Relaxed structures: WTi2O6

In WTi2O6, every Ti atom was replaced by V, Nb, Mo or Hf. Each began in the structure of WTi2O6, and the atoms and the lattice relaxed within its symmetry.

WNb2O6 (C2), held on the lattice of WTi2O6, relaxed in PBEsol:
{"group": "C2", "cell": {"a": 10.017, "b": 5.726, "c": 6.519, "beta": 90.14}, "sites": [["Nb", "4c", 0.2359, 0.2406, 0.3505], ["O", "4c", 0.0988, 0.4076, 0.2228], ["O", "4c", 0.1464, 0.6214, 0.8435], ["O", "4c", 0.1746, 0.9686, 0.4888], ["W", "2a", 0, 0.5234, 0]]}
